Relaxed structures: Sc3InAlN5

One point defect at a time was put into Sc3InAlN5: N vacancy (site 5 of 5); Sc vacancy (site 3 of 3); Al-on-Sc antisite (site 3 of 3). The perfect cell has 30 atoms. Its lattice was held, and the atoms relaxed.

A neutral N vacancy (site 5 of 5) in Sc3InAlN5 (R3m), 30-atom cell, relaxed in PBE (VASP):
29
Lattice="4.7674 -2.7525 0 -4.7674 -2.7525 0 1.5891 -0.9175 -12.8358" pbc="T T T"
Al -0.112 -3.605 -12.815
Al 3.29 -3.605 -12.815
Al 1.589 -1.047 -12.815
N 0.015 -5.496 -11.742
N 1.589 -2.769 -11.742
N -1.604 -2.744 -11.742
Sc 1.589 -4.588 -10.44
Sc 0 -1.835 -10.352
Sc 3.178 -1.835 -10.352
N -3.178 -3.668 -9.163
N 0.002 -3.671 -9.164
N 3.177 -3.671 -9.163
In 0.004 -5.501 -7.716
In -1.591 -2.751 -7.716
In 1.588 -2.758 -7.716
N -1.588 -4.587 -6.357
N 1.588 -4.587 -6.354
N 0 -1.837 -6.357
Sc 3.179 -3.67 -5.071
Sc 1.589 -0.918 -5.071
Sc -0.001 -3.67 -5.034
N -1.589 -2.753 -3.745
N 1.589 -2.753 -3.745
N 4.767 -2.752 -3.745
Sc 1.644 -4.619 -2.496
Sc 3.124 -1.867 -2.495
Sc 0 -1.772 -2.495
N 3.178 -3.67 -1.116
N 1.589 -0.917 -1.116

A neutral Sc vacancy (site 3 of 3) in Sc3InAlN5 (R3m), 30-atom cell, spin-polarized, relaxed in PBE (VASP):
29
Lattice="4.7674 -2.7525 0 -4.7674 -2.7525 0 1.5891 -0.9175 -12.8358" pbc="T T T"
N 1.59 -2.753 -11.76
N -1.588 -2.753 -11.651
N 4.769 -2.753 -11.651
Sc -1.581 -4.583 -10.453
Sc 1.59 -4.597 -10.453
Sc -0.007 -1.831 -10.449
N 0.003 -3.665 -9.157
N 3.179 -3.67 -9.157
N 1.586 -0.922 -9.157
In 0 -5.498 -7.735
In -1.595 -2.756 -7.735
In 1.596 -2.756 -7.733
N -1.588 -4.587 -6.361
N 1.59 -4.589 -6.361
N 0 -1.835 -6.329
Sc 3.211 -3.689 -4.99
Sc 0 -3.632 -4.99
Sc 1.556 -0.937 -4.99
N 0 -5.37 -3.805
N -1.706 -2.82 -3.805
N 1.705 -2.819 -3.805
Sc 1.589 -4.587 -2.445
Sc 3.178 -1.835 -2.445
N -0.002 -3.785 -1.02
N -3.079 -3.611 -1.02
N 3.076 -3.611 -1.02
Al -1.502 -2.701 -0.12
Al 1.502 -2.702 -0.12
Al -0.001 -0.101 -0.12

A neutral Al-on-Sc antisite (site 3 of 3) in Sc3InAlN5 (R3m), 30-atom cell, relaxed in PBE (VASP):
30
Lattice="4.7674 -2.7525 0 -4.7674 -2.7525 0 1.5891 -0.9175 -12.8358" pbc="T T T"
N -1.589 -2.753 -11.754
N 4.767 -2.752 -11.754
N 1.589 -2.753 -11.712
Sc -1.579 -4.582 -10.413
Sc 1.589 -4.599 -10.413
Sc -0.01 -1.829 -10.413
N -0.001 -3.67 -9.146
N 3.179 -3.67 -9.146
N 1.589 -0.917 -9.146
In -1.589 -2.753 -7.719
In 1.589 -2.753 -7.724
In 4.767 -2.752 -7.719
N 1.589 -4.587 -6.315
N 0 -1.835 -6.313
N 3.178 -1.835 -6.315
Sc 0 -3.669 -5.032
Sc 3.179 -3.67 -5.032
Sc 1.588 -0.918 -5.032
N 4.767 -2.794 -3.718
N -1.553 -2.732 -3.718
N 1.553 -2.732 -3.718
Al 0 -1.835 -2.509
Sc 1.589 -4.588 -2.417
Sc 3.178 -1.835 -2.417
N 3.27 -3.723 -1.196
N 0 -3.565 -1.196
N 1.498 -0.97 -1.196
Al -1.521 -2.713 -0.033
Al 1.521 -2.713 -0.033
Al 0 -0.078 -0.033
